Computed properties of Ge2Bi2S2Te3 (Cm)

Ge2Bi2S2Te3 was derived from Ge2Sb2Se2Te3 (Cm; itself made from Ge2Sb2Te5 by substitution) by replacing Sb by Bi, then replacing Se by S.

How was it computed?
PBEsol: plane-wave DFT (VASP), gave the structure
HSE06@PBE: hybrid DFT (GPAW), at the PBEsol geometry
SevenNet-0: machine-learned potential, relaxed for itself

Computing times, on virtual CPUs of a shared server
Method | k-points | One run
PBEsol (VASP) | 5×5×4 | not given
GLLB-SC (GPAW) | 5×5×4 | 6.2 min on 2 CPUs
HSE06@PBE (GPAW) | 3×3×2 | 4.4 min on 2 CPUs
SevenNet-0 | n/a | under 1 s on 1 CPU
One run is the wall time to compute the 9-atom cell from scratch, at fixed geometry with those k-points, plus any analysis of its bands, orbitals and charges, which differs between methods.

A machine-learned potential finds that this structure, once disturbed, distorts and gains at least 27 meV per atom. Spin-orbit coupling is left out of the properties listed below, though the crystal holds Bi and Te. The formation energy's elemental references include the S8 molecule. A review of the runs doubts the band gap, as the k-points may have missed a band edge, or a crossing of bands.

Where are the atoms?
The crystal is monoclinic (Cm). Its primitive cell in JSON:
{"lattice_angstrom": [[-1.209, 2.674, 6.658], [1.1851, -2.6847, 6.658], [5.9926, 2.6773, -6.6574]], "species": ["Ge", "Ge", "S", "S", "Bi", "Bi", "Te", "Te", "Te"], "fractional": [[0.5008, 0.5008, 0.0274], [0.2679, 0.2679, 0.1843], [0.0271, 0.0271, 0.022], [0.5946, 0.5946, 0.3666], [0.1024, 0.1024, 0.4046], [0.887, 0.887, 0.5933], [0.4217, 0.4217, 0.6114], [0.2102, 0.2102, 0.8114], [0.7882, 0.7882, 0.1789]]}

What is known of its stability?
At 0 K, SevenNet-0 finds it unstable, with imaginary vibration at the zone centre (down to 138i cm⁻¹).

What does the calculation predict?
Method | Band gap (eV) | Formation energy (eV/atom) | Volume per atom (Å³)
PBEsol | 0.13 | −0.145 | 28.44
HSE06@PBE | 0.39 | n/a | n/a
SevenNet-0 | n/a | −0.185 | 30.74